Computed properties of Cs3KLi2P2 (Pm)

This crystal was derived from Cs3KAg2P2 (Pm) by replacing Ag by Li.

We optimised the atoms and lattice with plane-wave r2SCAN in our DFT code, keeping the symmetry. We then ran the hybrid DSH+SOC (our DFT code) on the result. For comparison we relaxed it with the hybrid HSE06 (VASP) and PBEsol (our DFT code).

Computing times, on virtual CPUs of a shared AMD EPYC server
Method | k-points | One run
r2SCAN (our DFT code) | 4×4×4 | 57 s on 1 CPU
PBEsol (our DFT code) | 4×4×4 | 33 s on 1 CPU
DSH+SOC (our DFT code) | 2×2×2 | 3.4 min on 1 CPU
HSE06 (VASP) | 3×3×3 | not given
One run is the wall time to compute the 8-atom cell from scratch, at fixed geometry with those k-points, plus any analysis of its bands, orbitals and charges, which differs between methods. One run of DSH+SOC (our DFT code) leaves out the run for its permittivity. Semilocal runs correct the energies, forces and stresses of HSE06 (VASP) for a coarse k-mesh, and a single run's time leaves them out.

The formation energy's elemental references include orthorhombic P. DSH is the doubly screened hybrid on PBE, with full exact exchange at short range, a share 1/ε∞ at long range, and a range that follows from the valence electrons' density. By the cell's electronic permittivity in r2SCAN, 1/ε∞ is 18.3%. The HSE06 k-mesh is coarse, which can put its gap about 0.05 eV off.

The crystal is monoclinic, Pm (No. 6), with a = 6.397 Å, b = 6.225 Å, c = 7.112 Å, β = 107.5°. Its sites are P 1a (0.251, 0, 0.571), 1b (0.665, 1/2, 0.053); K 1b (0.249, 1/2, 0.295); Li 2c (0.462, 0.250, 0.809); Cs 1a (0.012, 0, 0.001), 1a (0.665, 0, 0.327), 1b (0.918, 1/2, 0.625).

Property | Method and value
Band gap (eV) | r2SCAN gives 1.43, HSE06 gives 1.62, PBEsol gives 1.03, DSH+SOC gives 2.11
Formation energy (eV/atom) | r2SCAN gives −0.483, HSE06 gives −0.374, PBEsol gives −0.371
Volume per atom (Å³) | r2SCAN gives 33.76, HSE06 gives 33.82, PBEsol gives 32.27
Mean static permittivity | r2SCAN gives 14.7
Bulk modulus (GPa) | PBEsol gives 16
Harmonic-mean electron mass (m_e) | r2SCAN gives 0.265, HSE06 gives 0.240, PBEsol gives 0.229
Mean electronic permittivity | r2SCAN gives 5.47

In r2SCAN the gap is direct; the valence edge is mainly P p; the conduction edge is mainly Cs s, K s and P s. SOGGA11 in the program VASP disagrees on the harmonic-mean electron mass, giving 0.439 m_e.

At 0 K, r2SCAN finds no imaginary vibration at the zone centre.